Relaxed structures: LaNiO2

Biaxial strain was applied to LaNiO2 in the (001) plane. Positive strain is tensile. The atoms and the rest of the lattice relaxed, so that the only stress is the imposed one.

LaNiO2 (P4/mmm), spin-polarized, relaxed in LDA+U (our DFT code) (doubtful):
{"group": "P4/mmm", "cell": {"a": 3.928, "c": 3.265}, "sites": [["La", "1a", 0, 0, 0], ["Ni", "1d", 0.5, 0.5, 0.5], ["O", "2e", 0, 0.5, 0.5]]}

LaNiO2 (P4/mmm), -0.8% biaxial strain in the (001) plane, spin-polarized, relaxed in PBEsol (VASP):
{"group": "P4/mmm", "cell": {"a": 3.854, "c": 3.369}, "sites": [["La", "1a", 0, 0, 0], ["Ni", "1d", 0.5, 0.5, 0.5], ["O", "2e", 0, 0.5, 0.5]]}

LaNiO2 (P4/mmm), -0.8% biaxial strain in the (001) plane, spin-polarized, relaxed in LDA+U (our DFT code) (doubtful):
{"group": "P4/mmm", "cell": {"a": 3.897, "c": 3.283}, "sites": [["La", "1a", 0, 0, 0], ["Ni", "1d", 0.5, 0.5, 0.5], ["O", "2e", 0, 0.5, 0.5]]}

LaNiO2 (P4/mmm), -0.8% biaxial strain in the (001) plane, spin-polarized, relaxed in r2SCAN (our DFT code) (doubtful):
{"group": "P4/mmm", "cell": {"a": 3.911, "c": 3.398}, "sites": [["La", "1a", 0, 0, 0], ["Ni", "1d", 0.5, 0.5, 0.5], ["O", "2e", 0, 0.5, 0.5]]}

LaNiO2 (P4/mmm), -0.8% biaxial strain in the (001) plane, spin-polarized, relaxed in HSE06 (our DFT code) (doubtful):
{"group": "P4/mmm", "cell": {"a": 3.94, "c": 3.347}, "sites": [["La", "1a", 0, 0, 0], ["Ni", "1d", 0.5, 0.5, 0.5], ["O", "2e", 0, 0.5, 0.5]]}

LaNiO2 (P4/mmm), -0.8% biaxial strain in the (001) plane, spin-polarized, relaxed in HSEsol (our DFT code) (doubtful):
{"group": "P4/mmm", "cell": {"a": 3.898, "c": 3.324}, "sites": [["La", "1a", 0, 0, 0], ["Ni", "1d", 0.5, 0.5, 0.5], ["O", "2e", 0, 0.5, 0.5]]}

LaNiO2 (P4/mmm), -1.6% biaxial strain in the (001) plane, spin-polarized, relaxed in PBEsol (VASP):
{"group": "P4/mmm", "cell": {"a": 3.823, "c": 3.388}, "sites": [["La", "1a", 0, 0, 0], ["Ni", "1d", 0.5, 0.5, 0.5], ["O", "2e", 0, 0.5, 0.5]]}

LaNiO2 (P4/mmm), -1.6% biaxial strain in the (001) plane, spin-polarized, relaxed in LDA+U (our DFT code) (doubtful):
{"group": "P4/mmm", "cell": {"a": 3.865, "c": 3.301}, "sites": [["La", "1a", 0, 0, 0], ["Ni", "1d", 0.5, 0.5, 0.5], ["O", "2e", 0, 0.5, 0.5]]}

LaNiO2 (P4/mmm), -1.6% biaxial strain in the (001) plane, spin-polarized, relaxed in r2SCAN (our DFT code) (doubtful):
{"group": "P4/mmm", "cell": {"a": 3.879, "c": 3.416}, "sites": [["La", "1a", 0, 0, 0], ["Ni", "1d", 0.5, 0.5, 0.5], ["O", "2e", 0, 0.5, 0.5]]}

LaNiO2 (P4/mmm), -1.6% biaxial strain in the (001) plane, spin-polarized, relaxed in HSE06 (our DFT code) (doubtful):
{"group": "P4/mmm", "cell": {"a": 3.908, "c": 3.365}, "sites": [["La", "1a", 0, 0, 0], ["Ni", "1d", 0.5, 0.5, 0.5], ["O", "2e", 0, 0.5, 0.5]]}

LaNiO2 (P4/mmm), -1.6% biaxial strain in the (001) plane, spin-polarized, relaxed in HSEsol (our DFT code) (doubtful):
{"group": "P4/mmm", "cell": {"a": 3.867, "c": 3.339}, "sites": [["La", "1a", 0, 0, 0], ["Ni", "1d", 0.5, 0.5, 0.5], ["O", "2e", 0, 0.5, 0.5]]}

LaNiO2 (P4/mmm), -2.4% biaxial strain in the (001) plane, spin-polarized, relaxed in PBEsol (VASP):
{"group": "P4/mmm", "cell": {"a": 3.792, "c": 3.407}, "sites": [["La", "1a", 0, 0, 0], ["Ni", "1d", 0.5, 0.5, 0.5], ["O", "2e", 0, 0.5, 0.5]]}

LaNiO2 (P4/mmm), -2.4% biaxial strain in the (001) plane, spin-polarized, relaxed in LDA+U (our DFT code) (doubtful):
{"group": "P4/mmm", "cell": {"a": 3.834, "c": 3.321}, "sites": [["La", "1a", 0, 0, 0], ["Ni", "1d", 0.5, 0.5, 0.5], ["O", "2e", 0, 0.5, 0.5]]}

LaNiO2 (P4/mmm), -2.4% biaxial strain in the (001) plane, spin-polarized, relaxed in r2SCAN (our DFT code) (doubtful):
{"group": "P4/mmm", "cell": {"a": 3.848, "c": 3.436}, "sites": [["La", "1a", 0, 0, 0], ["Ni", "1d", 0.5, 0.5, 0.5], ["O", "2e", 0, 0.5, 0.5]]}

LaNiO2 (P4/mmm), -2.4% biaxial strain in the (001) plane, spin-polarized, relaxed in HSE06 (our DFT code) (doubtful):
{"group": "P4/mmm", "cell": {"a": 3.876, "c": 3.381}, "sites": [["La", "1a", 0, 0, 0], ["Ni", "1d", 0.5, 0.5, 0.5], ["O", "2e", 0, 0.5, 0.5]]}

LaNiO2 (P4/mmm), -2.4% biaxial strain in the (001) plane, spin-polarized, relaxed in HSEsol (our DFT code) (doubtful):
{"group": "P4/mmm", "cell": {"a": 3.835, "c": 3.356}, "sites": [["La", "1a", 0, 0, 0], ["Ni", "1d", 0.5, 0.5, 0.5], ["O", "2e", 0, 0.5, 0.5]]}

LaNiO2 (P4/mmm), -2.4% biaxial strain in the (001) plane, spin-polarized, relaxed in LDA (CP2K):
{"group": "P4/mmm", "cell": {"a": 3.753, "c": 3.415}, "sites": [["La", "1a", 0, 0, 0], ["Ni", "1d", 0.5, 0.5, 0.5], ["O", "2e", 0, 0.5, 0.5]]}

LaNiO2 (P4/mmm), -2.4% biaxial strain in the (001) plane, other dimensions held, spin-polarized, relaxed in PBEsol (VASP):
{"group": "P4/mmm", "cell": {"a": 3.792, "c": 3.35}, "sites": [["La", "1a", 0, 0, 0], ["Ni", "1d", 0.5, 0.5, 0.5], ["O", "2e", 0, 0.5, 0.5]]}

LaNiO2 (P4/mmm), -2.4% biaxial strain in the (001) plane, other dimensions held, spin-polarized, relaxed in LDA+U (our DFT code) (doubtful):
{"group": "P4/mmm", "cell": {"a": 3.834, "c": 3.265}, "sites": [["La", "1a", 0, 0, 0], ["Ni", "1d", 0.5, 0.5, 0.5], ["O", "2e", 0, 0.5, 0.5]]}

LaNiO2 (P4/mmm), -2.4% biaxial strain in the (001) plane, other dimensions held, spin-polarized, relaxed in r2SCAN (our DFT code) (doubtful):
{"group": "P4/mmm", "cell": {"a": 3.848, "c": 3.379}, "sites": [["La", "1a", 0, 0, 0], ["Ni", "1d", 0.5, 0.5, 0.5], ["O", "2e", 0, 0.5, 0.5]]}

LaNiO2 (P4/mmm), -2.4% biaxial strain in the (001) plane, other dimensions held, spin-polarized, relaxed in HSE06 (our DFT code) (doubtful):
{"group": "P4/mmm", "cell": {"a": 3.876, "c": 3.335}, "sites": [["La", "1a", 0, 0, 0], ["Ni", "1d", 0.5, 0.5, 0.5], ["O", "2e", 0, 0.5, 0.5]]}

LaNiO2 (P4/mmm), -2.4% biaxial strain in the (001) plane, other dimensions held, spin-polarized, relaxed in HSEsol (our DFT code) (doubtful):
{"group": "P4/mmm", "cell": {"a": 3.835, "c": 3.306}, "sites": [["La", "1a", 0, 0, 0], ["Ni", "1d", 0.5, 0.5, 0.5], ["O", "2e", 0, 0.5, 0.5]]}
